Trigonal Nb2W4Mo3 from first principles

The starting structure is a calculated one from the Alexandria database (agm005638602).

r2SCAN: meta-GGA DFT (VASP), gave the structure
HSE06: hybrid DFT (VASP), at the r2SCAN geometry
PBEsol: plane-wave DFT (GPAW), relaxed for itself
PET-OMAD-S: machine-learned potential, relaxed for itself

Computing times, on virtual CPUs of a shared Intel Xeon server
Method | k-points | One run
r2SCAN (VASP) | 8×8×4 | not given
r2SCAN (GPAW) | 8×8×4 | 12 min on 8 CPUs
PBEsol (GPAW) | 8×8×4 | 3.6 min on 2 CPUs
HSE06 (VASP) | 8×8×4 | not given
PET-OMAD-S | n/a | under 1 s on 1 CPU
One run is the wall time to compute the 9-atom cell from scratch, at fixed geometry with those k-points, plus any analysis of its bands, orbitals and charges, which differs between methods. HSE06 (VASP) takes its exact exchange from every second k-point along each axis.

HSE06 tends to make a metal's bands too wide and its moments too large, so a GGA is often nearer to measurement. The density of states is a broadened average over interpolated bands, and can be 20% or more from the value at the Fermi level itself.

Property | Method and value
Formation energy (eV/atom) | r2SCAN gives −0.048, PBEsol gives −0.052, PET-OMAD-S gives −0.036
Volume per atom (Å³) | r2SCAN gives 16.25, PBEsol gives 15.89, PET-OMAD-S gives 15.93
Bulk modulus (GPa) | PET-OMAD-S gives 251
Density of states at E_F (states/eV per atom) | r2SCAN gives 0.44, HSE06 gives 0.32, PBEsol gives 0.50

It has no band gap in r2SCAN, and the states at the Fermi level are mainly W d and Mo d. It has none in HSE06 either.

At 0 K, PET-OMAD-S finds no imaginary vibration in a supercell of 36 atoms.

The crystal is trigonal (P-3m1). Its primitive cell in JSON:
{"lattice_angstrom": [[2.2561, 3.9076, 0.0], [-4.5121, 0.0, 0.0], [0.0, 0.0, 8.2945]], "species": ["Nb", "Nb", "Mo", "Mo", "Mo", "W", "W", "W", "W"], "fractional": [[0.6667, 0.3333, 0.2226], [0.3333, 0.6667, 0.7774], [0.0, 0.0, 0.0], [0.6667, 0.3333, 0.5575], [0.3333, 0.6667, 0.4425], [0.0, 0.0, 0.336], [0.0, 0.0, 0.664], [0.6667, 0.3333, 0.8877], [0.3333, 0.6667, 0.1123]]}